Relaxed structures: RhNi4Al5

Films of RhNi4Al5 were cut with (110) or (101) faces. Each has the bulk's composition, and bare surfaces. Indices refer to the conventional cell of the ordered crystal (P4/mmm). On the cubic axes of the simpler crystal in which Ni and Rh aren't told apart, (110) is of the type {110} and (101) is of the type {510}. The in-plane lattice was held at the bulk's, and all atoms relaxed.

The (101) surface of RhNi4Al5 (P4/mmm), 8.5 Å film, relaxed in r2SCAN:
30
Lattice="14.7075 0 0 0 2.8923 0 0 0 20.9431" pbc="T T F"
Al 1.084 1.446 6.512
Ni 8.636 0 6.78
Al 4.016 1.446 7.143
Ni 11.223 0 7.193
Rh 14.121 0 7.563
Al 6.903 1.446 7.623
Ni 2.305 0 8.058
Al 9.661 1.446 8.32
Ni 5.183 0 8.699
Al 12.371 1.446 8.707
Al 0.594 1.446 9.245
Ni 7.955 0 9.452
Al 3.412 1.446 9.813
Ni 10.737 0 10.042
Rh 13.571 0 10.472
Al 6.217 1.446 10.472
Ni 1.697 0 10.901
Al 9.023 1.446 11.13
Ni 4.48 0 11.491
Al 11.84 1.446 11.698
Ni 7.251 0 12.244
Al 0.063 1.446 12.236
Al 2.773 1.446 12.623
Ni 10.129 0 12.885
Al 5.531 1.446 13.32
Rh 13.021 0 13.38
Ni 1.211 0 13.75
Al 8.419 1.446 13.8
Ni 3.798 0 14.163
Al 11.351 1.446 14.431

The (101) surface of RhNi4Al5 (P4/mmm), 8.5 Å film, relaxed in PBEsol:
30
Lattice="14.7004 0 0 0 2.8897 0 0 0 20.9431" pbc="T T F"
Al 1.09 1.445 6.511
Ni 8.633 0 6.784
Al 4.014 1.445 7.132
Ni 11.22 0 7.192
Rh 14.118 0 7.567
Al 6.893 1.445 7.613
Ni 2.306 0 8.076
Al 9.658 1.445 8.32
Ni 5.176 0 8.706
Al 12.371 1.445 8.703
Al 0.592 1.445 9.25
Ni 7.944 0 9.449
Al 3.411 1.445 9.819
Ni 10.735 0 10.041
Rh 13.564 0 10.472
Al 6.214 1.445 10.472
Ni 1.694 0 10.902
Al 9.018 1.445 11.125
Ni 4.484 0 11.494
Al 11.836 1.445 11.693
Ni 7.253 0 12.237
Al 0.058 1.445 12.24
Al 2.77 1.445 12.624
Ni 10.122 0 12.867
Al 5.535 1.445 13.33
Rh 13.011 0 13.376
Ni 1.208 0 13.751
Al 8.414 1.445 13.811
Ni 3.795 0 14.159
Al 11.338 1.445 14.432
